Relaxed structures: FeSe

The outermost plane of Se on both faces of a (10-10) film of FeSe was replaced by S or Te. The film has 12 atoms in its cell. They relaxed, at the in-plane lattice that an earlier step gave it.

A (10-10) film of FeSe, about 10 Å thick, spin-polarized, relaxed in PBEsol (GPAW):
12
Lattice="3.7328 0 0 0 4.9076 0 0 0 21.5905" pbc="T T F"
Se 0 1.227 6.485
Fe 1.866 0.025 7.62
Fe 1.866 2.429 7.62
Se 0 3.681 8.626
Se 1.866 1.227 9.788
Fe 0 0 10.795
Fe 0 2.454 10.795
Se 1.866 3.681 11.803
Se 0 1.227 12.965
Fe 1.866 2.479 13.97
Fe 1.866 4.883 13.97
Se 0 3.681 15.105

A (10-10) film of FeSe, about 10 Å thick, with S for the outermost Se, spin-polarized, relaxed in PBEsol (GPAW):
12
Lattice="3.7328 0 0 0 4.9076 0 0 0 21.6194" pbc="T T F"
S 0 1.227 6.673
Fe 1.866 0.058 7.608
Fe 1.866 2.396 7.608
Se 0 3.681 8.65
Se 1.866 1.227 9.815
Fe 0 0 10.81
Fe 0 2.454 10.81
Se 1.866 3.681 11.804
Se 0 1.227 12.969
Fe 1.866 2.512 14.011
Fe 1.866 4.849 14.011
S 0 3.681 14.946

A (10-10) film of FeSe, about 10 Å thick, with Te for the outermost Se, spin-polarized, relaxed in PBEsol (GPAW):
12
Lattice="3.7328 0 0 0 4.9076 0 0 0 21.6194" pbc="T T F"
Te 0 1.227 6.278
Fe 1.866 0.01 7.657
Fe 1.866 2.444 7.657
Se 0 3.681 8.631
Se 1.866 1.227 9.791
Fe 0 0 10.81
Fe 0 2.454 10.81
Se 1.866 3.681 11.829
Se 0 1.227 12.988
Fe 1.866 2.463 13.962
Fe 1.866 4.898 13.962
Te 0 3.681 15.342
